Relaxed structures: Sb4SeTe5

In Sb4SeTe5, one Te atom in 15 (site 3 of 5) was replaced by S, Br or I. All runs used one cell of 30 atoms, in which the atoms and the lattice relaxed.

Sb4SeTe5 (Cm), relaxed in rVV10:
{"group": "Cm", "cell": {"a": 7.547, "b": 4.355, "c": 20.301, "beta": 97.18}, "sites": [["Sb", "2a", 0.1982, 0.5, 0.0959], ["Sb", "2a", 0.2035, 0, 0.6086], ["Sb", "2a", 0.2972, 0, 0.8937], ["Sb", "2a", 0.3026, 0.5, 0.4065], ["Se", "2a", 0.3943, 0.5, 0.6805], ["Te", "2a", 0.0033, 0.5, 0.5085], ["Te", "2a", 0.1016, 0.5, 0.8081], ["Te", "2a", 0.1064, 0, 0.3202], ["Te", "2a", 0.3945, 0, 0.1822], ["Te", "2a", 0.4984, 0.5, 0.9959]]}

S substituting for Te (site 3 of 5) in Sb4SeTe5 (Cm), 1 in 15, relaxed in rVV10:
30
Lattice="0 -7.5031 0.0033 -6.4947 3.7515 -0.0017 0 2.51 -20.0937" pbc="T T T"
Te -2.166 -1.241 -19.974
Te -4.328 2.51 -19.976
Sb -2.15 -3.748 -18.032
Sb -4.344 0.004 -18.034
Sb 0 0.023 -18.031
Te -4.264 -2.528 -16.298
Te 0 -2.413 -16.294
Te -2.231 1.224 -16.3
Se 0 -4.999 -13.718
Se -2.169 -1.254 -13.696
Se -4.326 2.498 -13.698
Sb -2.164 -3.751 -12.239
Sb -4.331 0.001 -12.241
Sb 0 -0.001 -12.236
Te -4.332 -2.502 -10.216
Te 0 -2.498 -10.219
Te -2.162 1.249 -10.218
Sb 0 -5.005 -8.146
Sb -2.162 -1.248 -8.139
Sb -4.333 2.503 -8.141
Te -2.167 -3.747 -6.393
Te -4.328 0.005 -6.395
Te 0 0.004 -6.395
Te -4.284 -2.475 -3.579
Te 0 -2.545 -3.587
Te -2.211 1.277 -3.581
Sb 0 -5.125 -1.838
Sb -2.044 -1.172 -1.826
Sb -4.451 2.58 -1.828
S 0 0.001 -0.151

Br substituting for Te (site 3 of 5) in Sb4SeTe5 (Cm), 1 in 15, relaxed in rVV10:
30
Lattice="0 -7.6632 -0.0221 -6.5236 3.8316 0.011 0 2.4961 -19.8327" pbc="T T T"
Br 0 -5.156 -19.76
Te -2.185 -1.327 -19.755
Te -4.339 2.505 -19.744
Sb -2.221 -3.821 -17.694
Sb 0 -0.081 -17.662
Sb -4.302 0.011 -17.683
Te -4.323 -2.61 -16.008
Te 0 -2.556 -15.997
Te -2.201 1.221 -15.997
Se 0 -5.15 -13.544
Se -2.183 -1.318 -13.53
Se -4.341 2.514 -13.519
Sb -2.178 -3.914 -12.094
Sb -4.345 -0.083 -12.083
Sb 0 -0.083 -12.076
Te -4.352 -2.599 -10.11
Te 0 -2.594 -10.108
Te -2.171 1.233 -10.099
Sb 0 -5.111 -8.101
Sb -2.179 -1.288 -8.088
Sb -4.345 2.544 -8.077
Te -2.178 -3.86 -6.373
Te -4.346 -0.028 -6.362
Te 0 -0.028 -6.366
Te 0 -2.591 -3.636
Te -4.321 -2.533 -3.624
Te -2.203 1.299 -3.613
Sb 0 -5.046 -1.948
Sb -2.234 -1.33 -1.915
Sb -4.29 2.502 -1.904

I substituting for Te (site 3 of 5) in Sb4SeTe5 (Cm), 1 in 15, relaxed in rVV10:
30
Lattice="0 -7.6783 -0.0209 -6.5438 3.8392 0.0105 0 2.5047 -19.8926" pbc="T T T"
I 0 -5.163 -19.815
Te -2.188 -1.326 -19.819
Te -4.355 2.513 -19.809
Sb -2.26 -3.802 -17.695
Sb 0 -0.109 -17.664
Sb -4.284 0.037 -17.685
Te -4.365 -2.591 -16.013
Te 0 -2.591 -16.006
Te -2.178 1.248 -16.003
Se 0 -5.156 -13.555
Se -2.187 -1.318 -13.551
Se -4.357 2.522 -13.541
Sb -2.187 -3.919 -12.116
Sb -4.357 -0.079 -12.105
Sb 0 -0.082 -12.104
Te -4.365 -2.602 -10.14
Te 0 -2.597 -10.139
Te -2.179 1.237 -10.13
Sb 0 -5.12 -8.131
Sb -2.187 -1.29 -8.124
Sb -4.357 2.549 -8.114
Te -2.184 -3.867 -6.41
Te -4.36 -0.028 -6.399
Te 0 -0.028 -6.412
Te -4.366 -2.559 -3.678
Te 0 -2.561 -3.685
Te -2.178 1.28 -3.668
Sb 0 -5.021 -2.003
Sb -2.277 -1.356 -1.972
Sb -4.267 2.483 -1.962
